Relaxed structures: In3AlAs4

One point defect at a time was put into In3AlAs4: Al-on-As antisite (site 4 of 4); As-on-In antisite (site 3 of 3). The perfect cell has 32 atoms. Its lattice was held, and the atoms relaxed.

In3AlAs4 (R3m), relaxed in PBEsol (VASP):
{"group": "R3m", "cell": {"a": 4.234, "c": 41.496}, "sites": [["Al", "3a", 0, 0, 0.6874], ["As", "3a", 0, 0, 0.0037], ["As", "3a", 0, 0, 0.2509], ["As", "3a", 0, 0, 0.4987], ["As", "3a", 0, 0, 0.7465], ["In", "3a", 0, 0, 0.1876], ["In", "3a", 0, 0, 0.4354], ["In", "3a", 0, 0, 0.9399]]}

A neutral Al-on-As antisite (site 4 of 4) in In3AlAs4 (R3m), 32-atom cell, relaxed in PBEsol (VASP):
{"group": "R3m", "cell": {"a": 8.468, "c": 41.496}, "sites": [["Al", "3a", 0, 0, 0.2483], ["Al", "3a", 0, 0, 0.6879], ["Al", "9b", 0.0009, 0.5005, 0.6877], ["As", "3a", 0, 0, 0.0035], ["As", "3a", 0, 0, 0.4988], ["As", "3a", 0, 0, 0.7463], ["As", "9b", 0.0002, 0.5001, 0.7467], ["As", "9b", 0.0009, 0.5004, 0.4978], ["As", "9b", 0.0015, 0.5008, 0.2508], ["As", "9b", 0.1675, 0.3349, 0.3382], ["In", "3a", 0, 0, 0.1861], ["In", "3a", 0, 0, 0.4355], ["In", "3a", 0, 0, 0.9396], ["In", "9b", 0.0014, 0.5007, 0.9415], ["In", "9b", 0.0018, 0.5009, 0.435], ["In", "9b", 0.1673, 0.3345, 0.5204]]}

A neutral As-on-In antisite (site 3 of 3) in In3AlAs4 (R3m), 32-atom cell, relaxed in PBEsol (VASP):
{"group": "R3m", "cell": {"a": 8.468, "c": 41.496}, "sites": [["Al", "3a", 0, 0, 0.6875], ["Al", "9b", 0.0001, 0.5, 0.6873], ["As", "3a", 0, 0, 0.0038], ["As", "3a", 0, 0, 0.2507], ["As", "3a", 0, 0, 0.4989], ["As", "3a", 0, 0, 0.7466], ["As", "3a", 0, 0, 0.9396], ["As", "9b", 0.1667, 0.3333, 0.0797], ["As", "9b", 0.1667, 0.3334, 0.8319], ["As", "9b", 0.1667, 0.3335, 0.3372], ["As", "9b", 0.1679, 0.3358, 0.5845], ["In", "3a", 0, 0, 0.1873], ["In", "3a", 0, 0, 0.4355], ["In", "9b", 0.0014, 0.5007, 0.9402], ["In", "9b", 0.1668, 0.3336, 0.7686], ["In", "9b", 0.1669, 0.3339, 0.5208]]}
